Ge6SiC5 (Cm)

The starting structure is that of C (Fd-3m), with 1/2 of the C replaced by Ge and 1/12 of the C replaced by Si in one ordered arrangement.

Our DFT code relaxed the cell in r2SCAN, with our DFT code's soft PAW datasets, plane waves to 500 eV, Gaussian smearing of 0.1 eV. A copy was also relaxed with the machine-learned potential SevenNet-0.

Computing times, on virtual CPUs of a shared Intel Xeon (Granite Rapids) server
Method | k-points | One run
r2SCAN (our DFT code) | 10×10×10 | 2.9 min on 8 CPUs
r2SCAN (VASP) | 10×10×10 | not given
LAK (VASP) | 10×10×10 | not given
SevenNet-0 | n/a | under 1 s on 1 CPU
One run is the wall time to compute the 12-atom cell from scratch, at fixed geometry with those k-points, plus any analysis of its bands, orbitals and charges, which differs between methods.

A machine-learned potential finds that this structure, once disturbed, distorts and gains at least 101 meV per atom. The formation energy's elemental references include diamond-cubic C. The density of states is a broadened average over interpolated bands, and can be 20% or more from the value at the Fermi level itself.

The crystal is monoclinic (Cm). Its primitive cell in extended XYZ format, in Å:
12
Lattice="0 -3.1029 0 -5.9108 1.5515 -0.0984 -1.7632 1.5515 -8.7597" pbc="T T T"
C -6.635 1.551 -5.701
C -6.145 1.551 -4.3
C -2.726 -1.551 -2.624
C -4.084 1.551 -8.374
C -4.464 0 -7.586
Si -2.175 1.551 -8.263
Ge -6.253 0 -6.809
Ge -3.986 1.551 -4.24
Ge -0.804 -1.551 -3.162
Ge -5.49 0 -1.217
Ge -3.1 0 -1.476
Ge -2.984 0 -5.99

Method | Formation energy (eV/atom) | Volume per atom (Å³) | Bulk modulus (GPa) | Density of states within 0.4 eV of E_F (states/eV per atom)
r2SCAN | 0.712 | 13.34 | n/a | 0.19
SevenNet-0 | 0.618 | 13.38 | 108 | n/a

It has no band gap in r2SCAN. The tight-binding model GFN1-xTB has no result, as it relaxes the crystal to another structure.

At 0 K, SevenNet-0 finds it unstable, with imaginary vibration in a supercell of 24 atoms (down to 57i cm⁻¹). In r2SCAN it is unstable against its elements.